BaZrS3 (Amm2)

BaZrS3 was modelled from PbZrS3 (Amm2; itself made from PbZrO3 by substitution) by replacing Pb by Ba.

VASP relaxed the cell in PBE, with PBE PAW potentials (S, Zr_sv, Ba_sv), a 450 eV cutoff, Gaussian smearing of 0.02 eV. That geometry also served for G0W0@PBE (ABINIT), LAK (VASP) and the hybrid HSE06@PBE (GPAW).

Computing times, on virtual CPUs of a shared server
Method | k-points | One run
PBE (VASP) | 5×5×5 | not given
LAK (VASP) | 5×5×5 | not given
HSE06@PBE (GPAW) | 3×3×3 | 38 s on 2 CPUs
G0W0@PBE (ABINIT) | 2×2×2 | not given
One run is the wall time to compute the 5-atom cell from scratch, at fixed geometry with those k-points, plus any analysis of its bands, orbitals and charges, which differs between methods.

A machine-learned potential finds that this structure, once disturbed, distorts and gains at least 32 meV per atom. The G0W0@PBE gap is rough, as its k-mesh is coarse. The HSE06@PBE k-mesh misses a band edge, which was reached by a step of 0.36 eV along the PBE bands. The formation energy's elemental references include the S8 molecule. A review of the runs doubts the band gap from G0W0@PBE (ABINIT), as the k-mesh, or the interpolation on it, may be too coarse.

Band gap (eV): PBE gives 0.55, G0W0@PBE gives 1.20, LAK gives 1.08, HSE06@PBE gives 1.58
Formation energy (eV/atom): PBE gives −1.798
Volume per atom (Å³): PBE gives 25.72
Harmonic-mean electron mass (m_e): PBE gives 0.249
Harmonic-mean hole mass (m_e): PBE gives 0.61

In PBE the gap is indirect; the valence edge is mainly S p; the conduction edge is mainly Zr d.

A sample of this composition has been made, with a cell that fits Pnma (Niu et al., 2016).

The machine-learned potential PET-OMAD-S relaxes the crystal into a higher symmetry, or very nearly so.

{"space_group": "Amm2 (No. 38)", "abc_angstrom": [5.04, 7.136, 7.153], "angles": [90, 90, 90], "sites": [["S", "4e", 0.5, 0.2538, 0.2761], ["S", "2a", 0, 0, 0.5316], ["Zr", "2b", 0.5, 0, 0.512], ["Ba", "2a", 0, 0, 0.0112]]}

Zr has 6 S at 2.47 to 2.58 Å.